Relaxed structures: Ga2AsSb

In Ga2AsSb, one Sb atom in 8 (site 2 of 2) was replaced by Se, Sn or Te. All runs used one cell of 32 atoms, in which the atoms and the lattice relaxed.

Ga2AsSb (R3m), relaxed in r2SCAN:
{"group": "R3m", "cell": {"a": 4.178, "c": 40.928}, "sites": [["As", "3a", 0, 0, 0.3101], ["As", "3a", 0, 0, 0.5647], ["Ga", "3a", 0, 0, 0.2499], ["Ga", "3a", 0, 0, 0.5048], ["Ga", "3a", 0, 0, 0.7502], ["Ga", "3a", 0, 0, 0.9953], ["Sb", "3a", 0, 0, 0.0602], ["Sb", "3a", 0, 0, 0.8147]]}

Se substituting for Sb (site 2 of 2) in Ga2AsSb (R3m), 1 in 8, relaxed in r2SCAN:
{"group": "R3m", "cell": {"a": 8.348, "c": 40.912}, "sites": [["As", "3a", 0, 0, 0.31], ["As", "3a", 0, 0, 0.5652], ["As", "9b", 0.0004, 0.5002, 0.3103], ["As", "9b", 0.0025, 0.5012, 0.5646], ["Ga", "3a", 0, 0, 0.2493], ["Ga", "3a", 0, 0, 0.5055], ["Ga", "3a", 0, 0, 0.7515], ["Ga", "3a", 0, 0, 0.9948], ["Ga", "9b", 0.0001, 0.5, 0.7498], ["Ga", "9b", 0.0003, 0.5002, 0.2501], ["Ga", "9b", 0.001, 0.5005, 0.5049], ["Ga", "9b", 0.1669, 0.3339, 0.3284], ["Sb", "3a", 0, 0, 0.0599], ["Sb", "9b", 0.1675, 0.3349, 0.3938], ["Sb", "9b", 0.1679, 0.3359, 0.1476], ["Se", "3a", 0, 0, 0.8155]]}

Se substituting for Sb (site 2 of 2) in Ga2AsSb (R3m), 1 in 8, relaxed in PBEsol:
{"group": "R3m", "cell": {"a": 8.325, "c": 40.803}, "sites": [["As", "3a", 0, 0, 0.3101], ["As", "3a", 0, 0, 0.5653], ["As", "9b", 0.0003, 0.5001, 0.3103], ["As", "9b", 0.0025, 0.5013, 0.5647], ["Ga", "3a", 0, 0, 0.2492], ["Ga", "3a", 0, 0, 0.5056], ["Ga", "3a", 0, 0, 0.7518], ["Ga", "3a", 0, 0, 0.9948], ["Ga", "9b", 0.0004, 0.5002, 0.2501], ["Ga", "9b", 0.0013, 0.5006, 0.5048], ["Ga", "9b", 0.1667, 0.3334, 0.0831], ["Ga", "9b", 0.167, 0.3341, 0.3284], ["Sb", "3a", 0, 0, 0.0598], ["Sb", "9b", 0.1676, 0.3353, 0.3937], ["Sb", "9b", 0.1681, 0.3361, 0.1475], ["Se", "3a", 0, 0, 0.8155]]}

Sn substituting for Sb (site 2 of 2) in Ga2AsSb (R3m), 1 in 8, relaxed in r2SCAN:
{"group": "R3m", "cell": {"a": 8.321, "c": 41.186}, "sites": [["As", "3a", 0, 0, 0.4356], ["As", "3a", 0, 0, 0.6901], ["As", "9b", 0.0013, 0.5006, 0.4351], ["As", "9b", 0.1668, 0.3337, 0.0234], ["Ga", "3a", 0, 0, 0.0047], ["Ga", "3a", 0, 0, 0.2493], ["Ga", "3a", 0, 0, 0.4953], ["Ga", "3a", 0, 0, 0.7496], ["Ga", "9b", 0.0001, 0.5, 0.7499], ["Ga", "9b", 0.0008, 0.5004, 0.2497], ["Ga", "9b", 0.1672, 0.3343, 0.338], ["Ga", "9b", 0.1695, 0.3391, 0.8278], ["Sb", "3a", 0, 0, 0.94], ["Sb", "9b", 0.001, 0.5005, 0.9403], ["Sb", "9b", 0.1679, 0.3359, 0.5188], ["Sn", "3a", 0, 0, 0.1866]]}

Sn substituting for Sb (site 2 of 2) in Ga2AsSb (R3m), 1 in 8, relaxed in PBEsol:
{"group": "R3m", "cell": {"a": 8.298, "c": 41.102}, "sites": [["As", "3a", 0, 0, 0.4356], ["As", "3a", 0, 0, 0.69], ["As", "9b", 0.0012, 0.5006, 0.435], ["As", "9b", 0.1669, 0.3337, 0.0233], ["Ga", "3a", 0, 0, 0.0047], ["Ga", "3a", 0, 0, 0.2493], ["Ga", "3a", 0, 0, 0.4953], ["Ga", "3a", 0, 0, 0.7496], ["Ga", "9b", 0.0008, 0.5004, 0.2496], ["Ga", "9b", 0.1667, 0.3334, 0.0833], ["Ga", "9b", 0.1672, 0.3344, 0.338], ["Ga", "9b", 0.1698, 0.3396, 0.8277], ["Sb", "3a", 0, 0, 0.9401], ["Sb", "9b", 0.0009, 0.5004, 0.9404], ["Sb", "9b", 0.1682, 0.3364, 0.5189], ["Sn", "3a", 0, 0, 0.1867]]}

Te substituting for Sb (site 2 of 2) in Ga2AsSb (R3m), 1 in 8, relaxed in r2SCAN:
{"group": "R3m", "cell": {"a": 8.385, "c": 41.163}, "sites": [["As", "3a", 0, 0, 0.31], ["As", "3a", 0, 0, 0.5653], ["As", "9b", 0.0002, 0.5001, 0.3102], ["As", "9b", 0.0011, 0.5005, 0.5654], ["Ga", "3a", 0, 0, 0.2502], ["Ga", "3a", 0, 0, 0.506], ["Ga", "3a", 0, 0, 0.7474], ["Ga", "3a", 0, 0, 0.9946], ["Ga", "9b", 0.0001, 0.5001, 0.9946], ["Ga", "9b", 0.001, 0.5005, 0.2503], ["Ga", "9b", 0.0016, 0.5008, 0.7498], ["Ga", "9b", 0.1723, 0.3447, 0.8395], ["Sb", "3a", 0, 0, 0.0596], ["Sb", "9b", 0.003, 0.5015, 0.0597], ["Sb", "9b", 0.1684, 0.3368, 0.1476], ["Te", "3a", 0, 0, 0.8147]]}

Te substituting for Sb (site 2 of 2) in Ga2AsSb (R3m), 1 in 8, relaxed in PBEsol:
{"group": "R3m", "cell": {"a": 8.359, "c": 41.052}, "sites": [["As", "3a", 0, 0, 0.3101], ["As", "3a", 0, 0, 0.5655], ["As", "9b", 0.0001, 0.5001, 0.3103], ["As", "9b", 0.0012, 0.5006, 0.5655], ["Ga", "3a", 0, 0, 0.2501], ["Ga", "3a", 0, 0, 0.5061], ["Ga", "3a", 0, 0, 0.7476], ["Ga", "3a", 0, 0, 0.9946], ["Ga", "9b", 0.001, 0.5005, 0.2503], ["Ga", "9b", 0.0018, 0.5009, 0.7498], ["Ga", "9b", 0.1667, 0.3334, 0.328], ["Ga", "9b", 0.1723, 0.3446, 0.8395], ["Sb", "3a", 0, 0, 0.0595], ["Sb", "9b", 0.0031, 0.5015, 0.0597], ["Sb", "9b", 0.1686, 0.3372, 0.1475], ["Te", "3a", 0, 0, 0.8146]]}
